Crystal record: ZrS2IBr (P-1)

The starting structure is a calculated one from the Open Quantum Materials Database.

How was it computed?
Structure relaxed by HSE06+D3 in the program VASP. Relaxed separately: r2SCAN+D3(BJ) (VASP) and the machine-learned potential PET-OMAD-S+D3(BJ).

Computing times, on virtual CPUs of a shared Intel Xeon server
Method | k-points | One run
HSE06+D3 (VASP) | 3×2×2 | 6.7 min on 6 CPUs
r2SCAN+D3(BJ) (VASP) | 5×4×4 | 2.2 min on 6 CPUs
TM (VASP) | 5×4×4 | 5.1 min on 2 CPUs
PET-OMAD-S+D3(BJ) | n/a | under 1 s on 1 CPU
One run is the wall time to compute the 10-atom cell from scratch, at fixed geometry with those k-points, plus any analysis of its bands, orbitals and charges, which differs between methods. Semilocal runs correct the energies, forces and stresses of HSE06+D3 (VASP) for a coarse k-mesh, and a single run's time leaves them out.

Spin-orbit coupling is left out of the properties listed below, though the crystal holds I. The formation energy's elemental references include the Br2 molecule, the I2 molecule and the S8 molecule. HSE06+D3 (VASP): In tests on layered crystals, this functional mostly had a layer's own lattice within 1%, but put the layers 2 to 3% too far apart. The HSE06+D3 k-mesh is coarse, which can put its gap about 0.05 eV off.

Where are the atoms?
The crystal is triclinic (P-1). Its primitive cell in POSCAR format:
ZrS2IBr
1.0
6.9459 -0.0228 0.026
3.3609 6.1653 -0.1917
2.8031 1.3617 6.8188
S Br Zr I
4 2 2 2
Direct
0.4108 0.9681 0.7879
0.5892 0.0319 0.2121
0.4652 0.235 0.6107
0.5348 0.765 0.3893
0.0131 0.8462 0.7289
0.9869 0.1538 0.2711
0.2236 0.1308 0.4998
0.7764 0.8692 0.5002
0.1743 0.5713 0.2445
0.8257 0.4287 0.7555

What does the calculation predict?
Property | HSE06+D3 | r2SCAN+D3(BJ) | PET-OMAD-S+D3(BJ)
Band gap (eV) | 2.24 | 1.57 | n/a
Formation energy (eV/atom) | n/a | −1.423 | −1.359
Volume per atom (Å³) | 29.40 | 28.54 | 25.40
Bulk modulus (GPa) | n/a | n/a | 25
Harmonic-mean electron mass (m_e) | n/a | 2.247 | n/a

In HSE06+D3 the gap is indirect.

What is known of its stability?
At 0 K, rev-vdW-DF2 in the program VASP finds no imaginary vibration at the zone centre.